Relaxed structures: C10H12O8

Hydrostatic pressure was applied to C10H12O8. The atoms and the lattice relaxed at each pressure.

C10H12O8 (P-1), relaxed in HSE06+D3 (VASP):
{"group": "P-1", "cell": {"a": 4.973, "b": 7.238, "c": 8.59, "alpha": 106.88, "beta": 101.85, "gamma": 92.08}, "sites": [["C", "2i", 0.0764, 0.1799, 0.711], ["C", "2i", 0.2289, 0.7715, 0.9138], ["C", "2i", 0.2686, 0.6313, 0.3678], ["C", "2i", 0.4281, 0.577, 0.5122], ["C", "2i", 0.4304, 0.7107, 0.6829], ["H", "2i", 0.044, 0.7142, 0.9393], ["H", "2i", 0.0476, 0.9117, 0.244], ["H", "2i", 0.1797, 0.3074, 0.8118], ["H", "2i", 0.2252, 0.9247, 0.9252], ["H", "2i", 0.2258, 0.0974, 0.6519], ["H", "2i", 0.4116, 0.7502, 0.9986], ["O", "2i", 0.0986, 0.7612, 0.4172], ["O", "2i", 0.2304, 0.659, 0.7461], ["O", "2i", 0.2918, 0.5641, 0.2253], ["O", "2i", 0.4058, 0.146, 0.2523]]}

C10H12O8 (P-1), at 1 GPa, relaxed in HSE06+D3 (VASP):
{"group": "P-1", "cell": {"a": 4.823, "b": 7.071, "c": 8.47, "alpha": 106.69, "beta": 101.5, "gamma": 92.37}, "sites": [["C", "2i", 0.0947, 0.1766, 0.7139], ["C", "2i", 0.2261, 0.7736, 0.9199], ["C", "2i", 0.2627, 0.6333, 0.3661], ["C", "2i", 0.4267, 0.5787, 0.5121], ["C", "2i", 0.4296, 0.7147, 0.6846], ["H", "2i", 0.0312, 0.9207, 0.2423], ["H", "2i", 0.0362, 0.7151, 0.9471], ["H", "2i", 0.1952, 0.3078, 0.8166], ["H", "2i", 0.2256, 0.9309, 0.9336], ["H", "2i", 0.2528, 0.0968, 0.6551], ["H", "2i", 0.4145, 0.7483, 0.0028], ["O", "2i", 0.0865, 0.7648, 0.4162], ["O", "2i", 0.223, 0.662, 0.7488], ["O", "2i", 0.2889, 0.5658, 0.222], ["O", "2i", 0.4001, 0.1393, 0.2501]]}

C10H12O8 (P-1), at 1 GPa, relaxed in rVV10 (our DFT code):
{"group": "P-1", "cell": {"a": 4.767, "b": 7.06, "c": 8.507, "alpha": 106.79, "beta": 101.84, "gamma": 92.55}, "sites": [["C", "2i", 0.1019, 0.172, 0.7182], ["C", "2i", 0.2176, 0.7721, 0.9222], ["C", "2i", 0.2631, 0.6369, 0.3661], ["C", "2i", 0.4248, 0.5795, 0.5122], ["C", "2i", 0.4261, 0.7138, 0.6857], ["H", "2i", 0.0235, 0.7123, 0.948], ["H", "2i", 0.031, 0.9218, 0.2367], ["H", "2i", 0.2071, 0.3062, 0.8192], ["H", "2i", 0.2192, 0.9307, 0.936], ["H", "2i", 0.2599, 0.0877, 0.66], ["H", "2i", 0.4102, 0.7456, 0.0047], ["O", "2i", 0.0816, 0.7704, 0.4165], ["O", "2i", 0.2122, 0.6582, 0.748], ["O", "2i", 0.291, 0.5708, 0.2212], ["O", "2i", 0.3992, 0.1382, 0.2455]]}

C10H12O8 (P-1), at 1 GPa, relaxed in r2SCAN+D3(BJ) (our DFT code):
{"group": "P-1", "cell": {"a": 4.771, "b": 7.015, "c": 8.467, "alpha": 106.83, "beta": 101.31, "gamma": 92.31}, "sites": [["C", "2i", 0.1031, 0.1778, 0.716], ["C", "2i", 0.2212, 0.7763, 0.9216], ["C", "2i", 0.2602, 0.6337, 0.3663], ["C", "2i", 0.4243, 0.5791, 0.5123], ["C", "2i", 0.4262, 0.7152, 0.6852], ["H", "2i", 0.0253, 0.9188, 0.2396], ["H", "2i", 0.0297, 0.7182, 0.9498], ["H", "2i", 0.2012, 0.3123, 0.8171], ["H", "2i", 0.2222, 0.9347, 0.9347], ["H", "2i", 0.2642, 0.0972, 0.6583], ["H", "2i", 0.4126, 0.7502, 0.0029], ["O", "2i", 0.0801, 0.7663, 0.4169], ["O", "2i", 0.2154, 0.6619, 0.7489], ["O", "2i", 0.2874, 0.5659, 0.2222], ["O", "2i", 0.4013, 0.1383, 0.2484]]}

C10H12O8 (P-1), at 2 GPa, relaxed in rVV10 (our DFT code):
{"group": "P-1", "cell": {"a": 4.698, "b": 6.928, "c": 8.394, "alpha": 106.21, "beta": 100.99, "gamma": 92.84}, "sites": [["C", "2i", 0.1189, 0.1713, 0.7158], ["C", "2i", 0.2212, 0.776, 0.9281], ["C", "2i", 0.2573, 0.6371, 0.3649], ["C", "2i", 0.425, 0.5811, 0.512], ["C", "2i", 0.4296, 0.7182, 0.6863], ["H", "2i", 0.0076, 0.9332, 0.241], ["H", "2i", 0.0257, 0.7148, 0.9568], ["H", "2i", 0.2142, 0.3078, 0.8188], ["H", "2i", 0.2234, 0.9375, 0.9425], ["H", "2i", 0.2862, 0.0961, 0.6559], ["H", "2i", 0.4164, 0.7472, 0.0085], ["O", "2i", 0.0736, 0.772, 0.4178], ["O", "2i", 0.2133, 0.6626, 0.752], ["O", "2i", 0.2826, 0.569, 0.2181], ["O", "2i", 0.3918, 0.1328, 0.247]]}

C10H12O8 (P-1), at 2 GPa, relaxed in r2SCAN+D3(BJ) (our DFT code):
{"group": "P-1", "cell": {"a": 4.691, "b": 6.893, "c": 8.365, "alpha": 106.54, "beta": 100.7, "gamma": 92.56}, "sites": [["C", "2i", 0.1162, 0.1758, 0.7151], ["C", "2i", 0.2213, 0.779, 0.9265], ["C", "2i", 0.2562, 0.6351, 0.3653], ["C", "2i", 0.4241, 0.5807, 0.5123], ["C", "2i", 0.4278, 0.7188, 0.6865], ["H", "2i", 0.0091, 0.9286, 0.242], ["H", "2i", 0.0276, 0.7194, 0.9565], ["H", "2i", 0.208, 0.3122, 0.8184], ["H", "2i", 0.2233, 0.9402, 0.9405], ["H", "2i", 0.285, 0.1009, 0.6566], ["H", "2i", 0.4155, 0.7507, 0.0064], ["O", "2i", 0.073, 0.7687, 0.4177], ["O", "2i", 0.2138, 0.6649, 0.752], ["O", "2i", 0.2831, 0.5663, 0.2195], ["O", "2i", 0.3955, 0.1335, 0.2476]]}

C10H12O8 (P-1), at 4 GPa, relaxed in r2SCAN+D3(BJ) (our DFT code):
{"group": "P-1", "cell": {"a": 4.602, "b": 6.694, "c": 8.23, "alpha": 105.88, "beta": 99.87, "gamma": 92.95}, "sites": [["C", "2i", 0.1337, 0.1732, 0.7147], ["C", "2i", 0.2217, 0.7829, 0.932], ["C", "2i", 0.2502, 0.6362, 0.3637], ["C", "2i", 0.4234, 0.5828, 0.5119], ["C", "2i", 0.4301, 0.7238, 0.687], ["H", "2i", 0.0119, 0.0595, 0.7563], ["H", "2i", 0.0256, 0.7214, 0.9651], ["H", "2i", 0.2182, 0.3131, 0.8195], ["H", "2i", 0.2258, 0.9488, 0.9477], ["H", "2i", 0.3106, 0.1048, 0.6551], ["H", "2i", 0.4195, 0.7507, 0.0093], ["O", "2i", 0.0629, 0.7718, 0.4181], ["O", "2i", 0.2106, 0.6699, 0.7547], ["O", "2i", 0.2765, 0.5656, 0.2158], ["O", "2i", 0.3864, 0.1272, 0.2476]]}
